Relaxed structures: GeSe2

The crystal structure of GeSe2 was changed from P41212 to octahedral (1T), trigonal prismatic (2H) or pyrite. The composition was held, and the atoms and the lattice relaxed within each structure's symmetry.

GeSe2 (P41212), relaxed in r2SCAN+rVV10 (VASP):
{"group": "P4_12_12", "cell": {"a": 6.166, "c": 8.427}, "sites": [["Ge", "4a", 0.1596, 0.1596, 0], ["Se", "8b", 0.2093, 0.7737, 0.0012]]}

GeSe2 (P41212), relaxed in rev-vdW-DF2 (VASP):
{"group": "P4_12_12", "cell": {"a": 6.202, "c": 8.323}, "sites": [["Ge", "4a", 0.1536, 0.1536, 0], ["Se", "8b", 0.2046, 0.7647, 0.9963]]}

GeSe2 (P41212), relaxed in vdW-DF3-opt1 (Quantum ESPRESSO):
{"group": "P4_12_12", "cell": {"a": 6.146, "c": 8.261}, "sites": [["Ge", "4a", 0.1523, 0.1523, 0], ["Se", "8b", 0.2044, 0.7622, 0.9956]]}

GeSe2 (P-3m1), relaxed in r2SCAN+rVV10 (VASP):
{"group": "P-3m1", "cell": {"a": 3.598, "c": 6.156}, "sites": [["Ge", "1a", 0, 0, 0], ["Se", "2d", "1/3", "2/3", 0.2425]]}

GeSe2 (P-3m1), relaxed in vdW-DF3-opt1 (Quantum ESPRESSO):
{"group": "P-3m1", "cell": {"a": 3.604, "c": 5.989}, "sites": [["Ge", "1a", 0, 0, 0], ["Se", "2d", "1/3", "2/3", 0.2539]]}

GeSe2 (P63/mmc), unstable to distortion according to a learned potential, relaxed in r2SCAN+rVV10 (VASP):
{"group": "P6_3/mmc", "cell": {"a": 3.664, "c": 11.114}, "sites": [["Ge", "2c", "1/3", "2/3", 0.25], ["Se", "4f", "1/3", "2/3", 0.603]]}

GeSe2 (P63/mmc), unstable to distortion according to a learned potential, relaxed in vdW-DF3-opt1 (Quantum ESPRESSO):
{"group": "P6_3/mmc", "cell": {"a": 3.687, "c": 10.998}, "sites": [["Ge", "2c", "1/3", "2/3", 0.25], ["Se", "4f", "1/3", "2/3", 0.5996]]}

GeSe2 (Pa-3), relaxed in r2SCAN+rVV10 (VASP):
{"group": "Pa-3", "cell": {"a": 6.677}, "sites": [["Ge", "4a", 0, 0, 0], ["Se", "8c", 0.1029, 0.6029, 0.8971]]}

GeSe2 (Pa-3), relaxed in vdW-DF3-opt1 (Quantum ESPRESSO):
{"group": "Pa-3", "cell": {"a": 6.662}, "sites": [["Ge", "4a", 0, 0, 0], ["Se", "8c", 0.1042, 0.6042, 0.8958]]}
